Computed properties of Li2SnO3 (Cmmm)

This crystal was built from Li2ZrO3 (Cmmm) by replacing Zr by Sn.

Method
Our DFT code relaxed the cell in HSE06, with our DFT code's soft PAW datasets, plane waves to 420 eV, Gaussian smearing of 0.02 eV. That geometry also served for RPA@r2SCAN (VASP). A copy was also relaxed with r2SCAN (our DFT code).

Computing times, on virtual CPUs of a shared AMD EPYC server
Method | k-points | One run
HSE06 (our DFT code) | 7×7×9 | 33 s on 2 CPUs
r2SCAN (our DFT code) | 7×7×9 | 21 s on 1 CPU
TPSS (VASP) | 7×7×9 | not given
SCAN0 (VASP) | 4×4×5 | not given
RPA@r2SCAN (VASP) | n/a | not given
One run is the wall time to compute the 6-atom cell from scratch, at fixed geometry with those k-points, plus any analysis of its bands, orbitals and charges, which differs between methods. The RPA's time for a cell covers about twenty starts of its program, on the primitive cell and several k-meshes, which count as one run.

The RPA's numerical error is about 5 meV per atom in a crystal with a clear gap and 15 in one without, or at times three times that, so it doesn't resolve smaller differences.

Properties
Method | Band gap (eV) | Formation energy (eV/atom) | Volume per atom (Å³) | Harmonic-mean electron mass (m_e)
HSE06 | 4.15 | −1.921 | 10.30 | n/a
r2SCAN | 3.05 | −2.059 | 10.35 | 0.354
RPA@r2SCAN | n/a | −2.118 | n/a | n/a

In HSE06 the gap is indirect. Local-orbital WC in the program SIESTA disagrees on the band gap, giving 1.89 eV. SCAN0 typically makes a semiconductor's gap 0.7 eV too wide. The hybrid SCAN0 in the program VASP disagrees on the band gap, giving 5.23 eV. SCAN+rVV10 in the program VASP has no result, as its relaxation didn't settle in 14 steps.

Experiment
A sample of this composition has been made, with a cell that fits C2/c (Hodeau et al., 1982).

Stability
At 0 K, HSE06 finds no imaginary vibration at the zone centre, though optB86b-vdW in the program VASP finds almost no stiffness against one strain.

Structure
data_Li2SnO3
_symmetry_space_group_name_H-M 'Cmmm'
_symmetry_Int_Tables_number 65
_cell_length_a 4.147
_cell_length_b 9.514
_cell_length_c 3.132
_cell_angle_alpha 90
_cell_angle_beta 90
_cell_angle_gamma 90
loop_
_atom_site_label
_atom_site_fract_x
_atom_site_fract_y
_atom_site_fract_z
Li1 0 0.1553 0
O1 0 0 0.5
O2 0 0.3588 0
Sn1 0 0.5 0.5